Crystal record: Ti2S3Te (R-3m)

This crystal was modelled from Sn2S3Se (R-3m; itself made from SnS2 by substitution) by replacing Se by Te, then replacing Sn by Ti.

We optimised the atoms and lattice with plane-wave PBEsol in VASP, keeping the symmetry. For comparison we relaxed it with the machine-learned potential SevenNet-l3i5.

Computing times, on virtual CPUs of a shared server
Method | k-points | One run
PBEsol (VASP) | 5×5×5 | 4.5 min on 1 CPU
SevenNet-l3i5 | n/a | under 1 s on 1 CPU
One run is the wall time to compute the 12-atom cell from scratch, at fixed geometry with those k-points, plus any analysis of its bands, orbitals and charges, which differs between methods.

The density of states is a broadened average over interpolated bands, and can be 20% or more from the value at the Fermi level itself. The formation energy's elemental references include the S8 molecule.

Property | PBEsol | SevenNet-l3i5
Formation energy (eV/atom) | −1.164 | −1.128
Volume per atom (Å³) | 20.30 | 21.65
Bulk modulus (GPa) | n/a | 45
Density of states within 0.4 eV of E_F (states/eV per atom) | 0.34 | n/a

It has no band gap in PBEsol, and the states at the Fermi level are mainly Ti d.

At 0 K, SevenNet-l3i5 finds no imaginary vibration at the zone centre.

The crystal is trigonal (R-3m). Its primitive cell in POSCAR format:
Ti2S3Te
1.0
3.568 2.06 5.5246
-3.568 2.06 5.5246
0 -4.1199 5.5246
S Te Ti
6 2 4
Direct
0.7564 0.2283 0.7564
0.7564 0.7564 0.2283
0.2283 0.7564 0.7564
0.2436 0.7717 0.2436
0.2436 0.2436 0.7717
0.7717 0.2436 0.2436
0.7237 0.7237 0.7237
0.2763 0.2763 0.2763
0 0.5 0
0 0 0.5
0.5 0 0
0 0 0